Computed properties of Cs4Na3LiSi2O8 (P1)

Cs4Na3LiSi2O8 was modelled from Cs2Li2TiO4 (P-1) by replacing Ti by Si, then replacing 75% of the Li by Na in an ordered pattern.

How was it computed?
PBE: plane-wave DFT (VASP), gave the structure
MACE-MPA-0: machine-learned potential, relaxed for itself

Computing times, on virtual CPUs of a shared server
Method | k-points | One run
PBE (VASP) | 4×4×3 | 5.9 min on 2 CPUs
TPSS (VASP) | 4×4×3 | 5.4 min on 6 CPUs
MACE-MPA-0 | n/a | under 1 s on 1 CPU
One run is the wall time to compute the 18-atom cell from scratch, at fixed geometry with those k-points, plus any analysis of its bands, orbitals and charges, which differs between methods.

What does the calculation predict?
Method | Band gap (eV) | Formation energy (eV/atom) | Volume per atom (Å³) | Bulk modulus (GPa)
PBE | 3.30 | −2.041 | 18.25 | n/a
MACE-MPA-0 | n/a | −2.150 | 18.55 | 29

In PBE the gap is nearly direct; the valence edge is mainly O p; the conduction edge is mainly O s, Cs s and Na s.

What is known of its stability?
At 0 K, MACE-MPA-0 finds a vibration that is very soft or unstable.

Where are the atoms?
The crystal is triclinic (P1). Its primitive cell in POSCAR format:
Cs4Na3LiSi2O8
1.0
1.2477 -0.2527 5.998
0.7189 -6.2271 0.042
8.8606 -0.2801 0.1426
Na Li O Si Cs
3 1 8 2 4
Direct
0.9446 0.1823 0.4266
0.7228 0.5993 0.4337
0.2705 0.3871 0.5676
0.0424 0.795 0.5638
0.928 0.5345 0.6911
0.1 0.4672 0.2818
0.965 0.8663 0.3478
0.014 0.1031 0.6722
0.3163 0.8136 0.1001
0.7034 0.2355 0.9173
0.3534 0.7089 0.408
0.6238 0.2955 0.6177
0.1902 0.7126 0.2771
0.8121 0.292 0.7304
0.45 0.8444 0.7343
0.5409 0.1455 0.2526
0.8236 0.7494 0.0002
0.1988 0.2678 0.9778